Relaxed structures: MgPtAs2

In MgPtAs2, every Mg atom was replaced by Zn, Cd or Hg. Each began in the structure of MgPtAs2, and the atoms and the lattice relaxed within its symmetry.

ZnPtAs2 (R3m), relaxed in PBE (VASP):
{"group": "R3m", "cell": {"a": 4.084, "c": 18.8}, "sites": [["As", "3a", 0, 0, 0.3729], ["As", "3a", 0, 0, 0.8689], ["Pt", "3a", 0, 0, 0.5013], ["Zn", "3a", 0, 0, 0.0069]]}

CdPtAs2 (R3m), held on the lattice of MgPtAs2, relaxed in PBE (VASP):
{"group": "R3m", "cell": {"a": 4.191, "c": 19.389}, "sites": [["As", "3a", 0, 0, 0.3845], ["As", "3a", 0, 0, 0.8606], ["Cd", "3a", 0, 0, 0.9984], ["Pt", "3a", 0, 0, 0.5065]]}
